Orthorhombic Ti3NbO8 from first principles

This crystal was built from Ti3VO8 (Immm; itself made from TiO2 by substitution) by replacing V by Nb.

Method
GPAW relaxed the cell in PBEsol, with GPAW's PBE PAW data sets, plane waves to 800 eV, Gaussian smearing of 0.1 eV. A copy was also relaxed with the machine-learned potential SevenNet-l3i5.

Computing times, on virtual CPUs of a shared server
Method | k-points | One run
PBEsol (GPAW) | 7×7×7 | 2.7 min on 8 CPUs
r2SCAN (VASP) | 7×7×7 | not given
SevenNet-l3i5 | n/a | under 1 s on 1 CPU
One run is the wall time to compute the 12-atom cell from scratch, at fixed geometry with those k-points, plus any analysis of its bands, orbitals and charges, which differs between methods.

The density of states is a broadened average over interpolated bands, and can be 20% or more from the value at the Fermi level itself. The orbitals' densities at the program's own Fermi level add up to more than the PBEsol density of states. Two such values in three are over 10% too low, and some by half.

Structure
data_Ti3NbO8
_symmetry_space_group_name_H-M 'Immm'
_symmetry_Int_Tables_number 71
_cell_length_a 5.932
_cell_length_b 6.56
_cell_length_c 6.609
_cell_angle_alpha 90
_cell_angle_beta 90
_cell_angle_gamma 90
loop_
_atom_site_label
_atom_site_fract_x
_atom_site_fract_y
_atom_site_fract_z
O1 0.2483 0 0.3018
O2 0.5 0.1959 0
O3 0 0.1958 0
Ti1 0 0 0.5
Ti2 0.2534 0 0
Nb1 0 0.5 0

Properties
Property | Method and value
Formation energy (eV/atom) | PBEsol gives −2.987
Volume per atom (Å³) | PBEsol gives 10.72, SevenNet-l3i5 gives 11.13
Bulk modulus (GPa) | SevenNet-l3i5 gives 207
Density of states within 0.4 eV of E_F (states/eV per atom) | PBEsol gives 0.36

It has no band gap in PBEsol, and the states at the Fermi level are mainly Ti d and Nb d.

Stability
At 0 K, SevenNet-l3i5 finds no imaginary vibration at the zone centre.